Relaxed structures: AuCuGa2O4

Films of AuCuGa2O4 with (11-20) faces were cut to different thicknesses. Each has the bulk's composition, and bare surfaces. The in-plane lattice was held at the bulk's, and all atoms relaxed.

AuCuGa2O4 (P-6m2), relaxed in r2SCAN+D4:
{"group": "P-6m2", "cell": {"a": 2.974, "c": 11.859}, "sites": [["Au", "1d", "1/3", "2/3", 0.5], ["Cu", "1a", 0, 0, 0], ["Ga", "2i", "2/3", "1/3", 0.2401], ["O", "2g", 0, 0, 0.1555], ["O", "2h", "1/3", "2/3", 0.3237]]}

The (11-20) surface of AuCuGa2O4 (P-6m2), 4.5 Å film, relaxed in r2SCAN:
24
Lattice="11.8806 0 0 0 5.1695 0 0 0 15.9857" pbc="T T F"
Au 5.94 0.617 6.454
O 3.851 0.657 6.464
O 8.03 0.657 6.464
O 1.865 2.801 6.495
O 10.016 2.801 6.495
Cu 0 2.877 6.616
Ga 2.877 4.304 6.633
Ga 9.004 4.304 6.633
Cu 0 0.081 7.993
O 1.824 0.116 7.993
O 10.056 0.116 7.993
Ga 2.86 1.723 7.993
Ga 9.021 1.723 7.993
O 3.912 3.321 7.993
Au 5.94 3.261 7.993
O 7.968 3.321 7.993
Cu 0 2.877 9.37
Ga 2.877 4.304 9.352
Ga 9.004 4.304 9.352
Au 5.94 0.617 9.531
O 3.851 0.657 9.522
O 8.03 0.657 9.522
O 1.865 2.801 9.491
O 10.016 2.801 9.491

The (11-20) surface of AuCuGa2O4 (P-6m2), 4.5 Å film, relaxed in PBEsol:
24
Lattice="11.8459 0 0 0 5.1706 0 0 0 15.9857" pbc="T T F"
Au 5.923 0.614 6.493
O 3.846 0.664 6.459
O 8 0.664 6.459
O 1.854 2.795 6.486
O 9.992 2.795 6.486
Cu 0 2.887 6.642
Ga 2.87 4.305 6.63
Ga 8.976 4.305 6.63
Cu 0 0.076 7.993
O 1.812 0.114 7.993
O 10.034 0.114 7.993
Ga 2.853 1.722 7.993
Ga 8.993 1.722 7.993
O 3.911 3.32 7.993
Au 5.923 3.26 7.993
O 7.935 3.32 7.993
Cu 0 2.887 9.344
Ga 2.87 4.305 9.356
Ga 8.976 4.305 9.356
Au 5.923 0.614 9.492
O 3.846 0.664 9.527
O 8 0.664 9.527
O 1.854 2.795 9.5
O 9.992 2.795 9.5

The (11-20) surface of AuCuGa2O4 (P-6m2), 4.5 Å film, relaxed in r2SCAN+D4:
24
Lattice="11.8611 0 0 0 5.1502 0 0 0 15.9857" pbc="T T F"
Au 5.931 0.62 6.453
O 3.844 0.659 6.463
O 8.017 0.659 6.463
O 1.862 2.785 6.494
O 9.999 2.785 6.494
Cu 0 2.859 6.618
Ga 2.871 4.288 6.632
Ga 8.99 4.288 6.632
Cu 0 0.085 7.993
O 1.821 0.113 7.993
O 10.04 0.113 7.993
Ga 2.856 1.717 7.993
Ga 9.005 1.717 7.993
O 3.906 3.311 7.993
Au 5.931 3.251 7.993
O 7.955 3.311 7.993
Cu 0 2.859 9.368
Ga 2.871 4.288 9.354
Ga 8.99 4.288 9.354
Au 5.931 0.62 9.532
O 3.844 0.659 9.523
O 8.017 0.659 9.523
O 1.862 2.785 9.491
O 9.999 2.785 9.491

The (11-20) surface of AuCuGa2O4 (P-6m2), 4.5 Å film, relaxed in HSE06:
24
Lattice="11.8354 0 0 0 5.1949 0 0 0 15.9857" pbc="T T F"
Au 5.918 0.617 6.406
O 3.842 0.648 6.454
O 7.994 0.648 6.454
O 1.872 2.827 6.48
O 9.963 2.827 6.48
Cu 0 2.879 6.497
Ga 2.873 4.326 6.638
Ga 8.962 4.326 6.638
Cu 0 0.098 7.993
O 1.828 0.122 7.993
O 10.008 0.122 7.993
Ga 2.852 1.734 7.993
Ga 8.984 1.734 7.993
O 3.901 3.333 7.993
Au 5.918 3.279 7.993
O 7.935 3.333 7.993
Ga 2.873 4.326 9.348
Ga 8.962 4.326 9.348
O 3.842 0.648 9.532
O 7.994 0.648 9.532
O 1.872 2.827 9.506
O 9.963 2.827 9.506
Cu 0 2.879 9.488
Au 5.918 0.617 9.58

The (11-20) surface of AuCuGa2O4 (P-6m2), 6.0 Å film, relaxed in r2SCAN:
32
Lattice="11.8806 0 0 0 5.1695 0 0 0 17.4785" pbc="T T F"
O 3.844 0.642 6.407
Au 5.94 0.624 6.434
O 8.037 0.642 6.407
O 1.858 2.816 6.446
O 10.023 2.816 6.446
Cu 0 2.881 6.594
Ga 2.87 4.307 6.779
Ga 9.011 4.307 6.779
Ga 2.865 1.72 7.717
Ga 9.016 1.72 7.717
O 1.839 0.128 8.036
O 10.042 0.128 8.036
O 3.893 3.309 8.03
Au 5.94 3.278 7.97
O 7.988 3.309 8.03
Cu 0 0.114 8.1
O 3.893 0.725 9.449
O 7.988 0.725 9.449
Cu 0 2.699 9.378
O 1.839 2.712 9.443
O 10.042 2.712 9.443
Au 5.94 0.693 9.509
Ga 2.865 4.305 9.761
Ga 9.016 4.305 9.761
Ga 2.87 1.722 10.7
Ga 9.011 1.722 10.7
Cu 0 0.296 10.884
O 1.858 0.231 11.033
O 10.023 0.231 11.033
Au 5.94 3.209 11.044
O 3.844 3.227 11.072
O 8.037 3.227 11.072

The (11-20) surface of AuCuGa2O4 (P-6m2), 6.0 Å film, relaxed in PBEsol:
32
Lattice="11.8459 0 0 0 5.1706 0 0 0 17.4785" pbc="T T F"
O 3.839 0.651 6.403
O 8.007 0.651 6.403
O 1.846 2.813 6.437
O 10 2.813 6.437
Au 5.923 0.623 6.487
Cu 0 2.897 6.623
Ga 2.865 4.307 6.773
Ga 8.981 4.307 6.773
Ga 2.854 1.721 7.729
Ga 8.992 1.721 7.729
O 1.829 0.117 8.047
O 10.016 0.117 8.047
O 3.889 3.315 8.035
Au 5.923 3.28 7.982
O 7.957 3.315 8.035
Cu 0 0.099 8.124
O 3.889 0.729 9.443
O 7.957 0.729 9.443
Cu 0 2.685 9.355
O 1.829 2.703 9.432
O 10.016 2.703 9.432
Au 5.923 0.695 9.496
Ga 2.854 4.306 9.75
Ga 8.992 4.306 9.75
Ga 2.865 1.722 10.705
Ga 8.981 1.722 10.705
Cu 0 0.311 10.856
O 1.846 0.228 11.042
O 10 0.228 11.042
Au 5.923 3.208 10.992
O 3.839 3.236 11.075
O 8.007 3.236 11.075

The (11-20) surface of AuCuGa2O4 (P-6m2), 6.0 Å film, relaxed in r2SCAN+D4:
32
Lattice="11.8611 0 0 0 5.1502 0 0 0 17.4785" pbc="T T F"
O 3.837 0.645 6.41
Au 5.931 0.627 6.439
O 8.024 0.645 6.41
O 1.855 2.8 6.449
O 10.006 2.8 6.449
Cu 0 2.865 6.601
Ga 2.864 4.29 6.775
Ga 8.997 4.29 6.775
Ga 2.861 1.713 7.73
Ga 9 1.713 7.73
O 1.835 0.121 8.04
O 10.026 0.121 8.04
O 3.886 3.304 8.034
Au 5.931 3.27 7.973
O 7.975 3.304 8.034
Cu 0 0.109 8.104
O 3.886 0.729 9.444
O 7.975 0.729 9.444
Cu 0 2.685 9.374
O 1.835 2.696 9.439
O 10.026 2.696 9.439
Au 5.931 0.695 9.506
Ga 2.861 4.288 9.748
Ga 9 4.288 9.748
Ga 2.864 1.715 10.704
Ga 8.997 1.715 10.704
Cu 0 0.29 10.878
O 1.855 0.225 11.029
O 10.006 0.225 11.029
Au 5.931 3.202 11.04
O 3.837 3.22 11.069
O 8.024 3.22 11.069

The (11-20) surface of AuCuGa2O4 (P-6m2), 7.5 Å film, relaxed in r2SCAN:
40
Lattice="11.8806 0 0 0 5.1695 0 0 0 18.9713" pbc="T T F"
O 3.836 0.673 6.449
O 8.044 0.673 6.449
Au 5.94 0.657 6.455
O 1.86 2.788 6.489
O 10.021 2.788 6.489
Cu 0 2.861 6.62
Ga 2.865 4.308 6.679
Ga 9.016 4.308 6.679
Ga 2.859 1.721 7.893
Ga 9.022 1.721 7.893
O 1.835 0.064 8.02
O 10.046 0.064 8.02
Au 5.94 3.345 7.972
O 3.888 3.374 8.008
O 7.992 3.374 8.008
Cu 0 0.035 8.089
O 3.845 0.827 9.486
Au 5.94 0.796 9.486
O 8.036 0.827 9.486
Cu 0 2.637 9.486
O 1.87 2.617 9.486
O 10.01 2.617 9.486
Ga 2.872 4.302 9.486
Ga 9.009 4.302 9.486
Cu 0 0.035 10.882
O 1.835 0.064 10.952
O 10.046 0.064 10.952
Au 5.94 3.345 11
O 3.888 3.374 10.963
O 7.992 3.374 10.963
Ga 2.859 1.721 11.078
Ga 9.022 1.721 11.078
Ga 2.865 4.308 12.292
Ga 9.016 4.308 12.292
Cu 0 2.861 12.351
O 3.836 0.673 12.522
Au 5.94 0.657 12.516
O 8.044 0.673 12.522
O 1.86 2.788 12.482
O 10.021 2.788 12.482

The (11-20) surface of AuCuGa2O4 (P-6m2), 7.5 Å film, relaxed in PBEsol:
40
Lattice="11.8459 0 0 0 5.1706 0 0 0 18.9713" pbc="T T F"
O 3.833 0.68 6.442
O 8.013 0.68 6.442
Au 5.923 0.652 6.507
O 1.848 2.785 6.479
O 9.998 2.785 6.479
Cu 0 2.876 6.651
Ga 2.859 4.309 6.674
Ga 8.987 4.309 6.674
Ga 2.851 1.721 7.891
Ga 8.995 1.721 7.891
O 1.823 0.062 8.019
O 10.023 0.062 8.019
Au 5.923 3.343 7.989
O 3.886 3.373 8.006
O 7.96 3.373 8.006
Cu 0 0.025 8.108
O 3.84 0.83 9.486
Au 5.923 0.796 9.486
O 8.006 0.83 9.486
Cu 0 2.646 9.486
O 1.861 2.616 9.486
O 9.985 2.616 9.486
Ga 2.866 4.303 9.486
Ga 8.98 4.303 9.486
Cu 0 0.025 10.863
O 1.823 0.062 10.953
O 10.023 0.062 10.953
Au 5.923 3.343 10.983
O 3.886 3.373 10.965
O 7.96 3.373 10.965
Ga 2.851 1.721 11.08
Ga 8.995 1.721 11.08
Cu 0 2.876 12.32
Ga 2.859 4.309 12.298
Ga 8.987 4.309 12.298
O 3.833 0.68 12.529
Au 5.923 0.652 12.464
O 8.013 0.68 12.529
O 1.848 2.785 12.493
O 9.998 2.785 12.493

The (11-20) surface of AuCuGa2O4 (P-6m2), 7.5 Å film, relaxed in r2SCAN+D4:
40
Lattice="11.8611 0 0 0 5.1502 0 0 0 18.9713" pbc="T T F"
O 3.83 0.675 6.453
Au 5.931 0.659 6.462
O 8.031 0.675 6.453
O 1.856 2.774 6.494
O 10.005 2.774 6.494
Cu 0 2.845 6.632
Ga 2.859 4.292 6.681
Ga 9.002 4.292 6.681
Ga 2.854 1.715 7.898
Ga 9.007 1.715 7.898
O 1.831 0.062 8.023
O 10.03 0.062 8.023
Au 5.931 3.333 7.976
O 3.882 3.363 8.012
O 7.979 3.363 8.012
Cu 0 0.037 8.099
O 3.84 0.826 9.486
Au 5.931 0.792 9.486
O 8.022 0.826 9.486
Cu 0 2.625 9.486
O 1.866 2.605 9.486
O 9.995 2.605 9.486
Ga 2.867 4.286 9.486
Ga 8.994 4.286 9.486
Cu 0 0.037 10.872
O 1.831 0.062 10.948
O 10.03 0.062 10.948
Au 5.931 3.333 10.995
O 3.882 3.363 10.959
O 7.979 3.363 10.959
Ga 2.854 1.715 11.073
Ga 9.007 1.715 11.073
Cu 0 2.845 12.339
Ga 2.859 4.292 12.29
Ga 9.002 4.292 12.29
O 3.83 0.675 12.519
Au 5.931 0.659 12.509
O 8.031 0.675 12.519
O 1.856 2.774 12.477
O 10.005 2.774 12.477

The (11-20) surface of AuCuGa2O4 (P-6m2), 7.5 Å film, relaxed in HSE06:
40
Lattice="11.8354 0 0 0 5.1949 0 0 0 18.9713" pbc="T T F"
O 3.828 0.665 6.435
Au 5.918 0.658 6.393
O 8.007 0.665 6.435
O 1.873 2.812 6.465
O 9.962 2.812 6.465
Cu 0 2.853 6.491
Ga 2.865 4.329 6.681
Ga 8.971 4.329 6.681
Ga 2.856 1.731 7.883
Ga 8.98 1.731 7.883
Cu 0 0.053 8.041
O 1.837 0.069 8.011
O 9.998 0.069 8.011
O 3.878 3.388 8.006
Au 5.918 3.364 7.962
O 7.957 3.388 8.006
O 3.836 0.827 9.486
Au 5.918 0.798 9.486
O 7.999 0.827 9.486
Cu 0 2.649 9.486
O 1.871 2.635 9.486
O 9.965 2.635 9.486
Ga 2.863 4.325 9.486
Ga 8.972 4.325 9.486
Cu 0 0.053 10.931
O 1.837 0.069 10.961
O 9.998 0.069 10.961
O 3.878 3.388 10.965
Au 5.918 3.364 11.01
O 7.957 3.388 10.965
Ga 2.856 1.731 11.088
Ga 8.98 1.731 11.088
Ga 2.865 4.329 12.291
Ga 8.971 4.329 12.291
O 3.828 0.665 12.536
O 8.007 0.665 12.536
O 1.873 2.812 12.506
O 9.962 2.812 12.506
Cu 0 2.853 12.481
Au 5.918 0.658 12.578
